Relaxed structures: AlVO4

Biaxial strain was applied to AlVO4 in the (100) plane. Positive strain is tensile. The atoms and the rest of the lattice relaxed, so that the only stress is the imposed one.

AlVO4 (I-4m2), relaxed in PW91 (SIESTA):
{"group": "I-4m2", "cell": {"a": 3.7, "c": 9.138}, "sites": [["Al", "2d", 0, 0.5, 0.75], ["O", "4e", 0, 0, 0.2054], ["O", "4f", 0, 0.5, 0.5373], ["V", "2a", 0, 0, 0]]}

AlVO4 (I-4m2), -0.5% biaxial strain in the (100) plane, relaxed in PBE (VASP):
{"group": "Imm2", "cell": {"a": 3.679, "b": 3.71, "c": 9.105}, "sites": [["Al", "2b", 0, 0.5, 0.2495], ["O", "2a", 0, 0, 0.2059], ["O", "2a", 0, 0, 0.7939], ["O", "2b", 0, 0.5, 0.0381], ["O", "2b", 0, 0.5, 0.4618], ["V", "2a", 0, 0, 0.0007]]}

AlVO4 (I-4m2), -0.5% biaxial strain in the (100) plane, relaxed in PW91 (SIESTA):
{"group": "Imm2", "cell": {"a": 3.682, "b": 3.712, "c": 9.093}, "sites": [["Al", "2a", 0, 0, 0.2495], ["O", "2a", 0, 0, 0.0368], ["O", "2a", 0, 0, 0.4631], ["O", "2b", 0, 0.5, 0.2061], ["O", "2b", 0, 0.5, 0.7937], ["V", "2b", 0, 0.5, 0.0007]]}

AlVO4 (I-4m2), +0.5% biaxial strain in the (100) plane, relaxed in PBE (VASP):
{"group": "Imm2", "cell": {"a": 3.686, "b": 3.716, "c": 9.197}, "sites": [["Al", "2b", 0, 0.5, 0.2495], ["O", "2a", 0, 0, 0.2044], ["O", "2a", 0, 0, 0.7953], ["O", "2b", 0, 0.5, 0.0392], ["O", "2b", 0, 0.5, 0.4609], ["V", "2a", 0, 0, 0.0007]]}

AlVO4 (I-4m2), +0.5% biaxial strain in the (100) plane, relaxed in PW91 (SIESTA):
{"group": "Imm2", "cell": {"a": 3.689, "b": 3.719, "c": 9.184}, "sites": [["Al", "2a", 0, 0, 0.2495], ["O", "2a", 0, 0, 0.0378], ["O", "2a", 0, 0, 0.4622], ["O", "2b", 0, 0.5, 0.2046], ["O", "2b", 0, 0.5, 0.7952], ["V", "2b", 0, 0.5, 0.0007]]}

AlVO4 (I-4m2), +1% biaxial strain in the (100) plane, relaxed in PBE (VASP):
{"group": "Imm2", "cell": {"a": 3.674, "b": 3.734, "c": 9.242}, "sites": [["Al", "2a", 0, 0, 0.249], ["O", "2a", 0, 0, 0.0397], ["O", "2a", 0, 0, 0.4604], ["O", "2b", 0, 0.5, 0.2036], ["O", "2b", 0, 0.5, 0.7959], ["V", "2b", 0, 0.5, 0.0014]]}

AlVO4 (I-4m2), +1% biaxial strain in the (100) plane, relaxed in PW91 (SIESTA):
{"group": "Imm2", "cell": {"a": 3.677, "b": 3.737, "c": 9.23}, "sites": [["Al", "2b", 0, 0.5, 0.249], ["O", "2a", 0, 0, 0.2038], ["O", "2a", 0, 0, 0.7958], ["O", "2b", 0, 0.5, 0.0383], ["O", "2b", 0, 0.5, 0.4618], ["V", "2a", 0, 0, 0.0013]]}

AlVO4 (I-4m2), +1% biaxial strain in the (100) plane, other dimensions held, relaxed in PBE (VASP):
{"group": "Imm2", "cell": {"a": 3.697, "b": 3.734, "c": 9.242}, "sites": [["Al", "2b", 0, 0.5, 0.2494], ["O", "2a", 0, 0, 0.2036], ["O", "2a", 0, 0, 0.7961], ["O", "2b", 0, 0.5, 0.0397], ["O", "2b", 0, 0.5, 0.4603], ["V", "2a", 0, 0, 0.0008]]}

AlVO4 (I-4m2), +1% biaxial strain in the (100) plane, other dimensions held, relaxed in PW91 (SIESTA):
{"group": "Imm2", "cell": {"a": 3.7, "b": 3.737, "c": 9.23}, "sites": [["Al", "2a", 0, 0, 0.2494], ["O", "2a", 0, 0, 0.0383], ["O", "2a", 0, 0, 0.4618], ["O", "2b", 0, 0.5, 0.2037], ["O", "2b", 0, 0.5, 0.796], ["V", "2b", 0, 0.5, 0.0008]]}
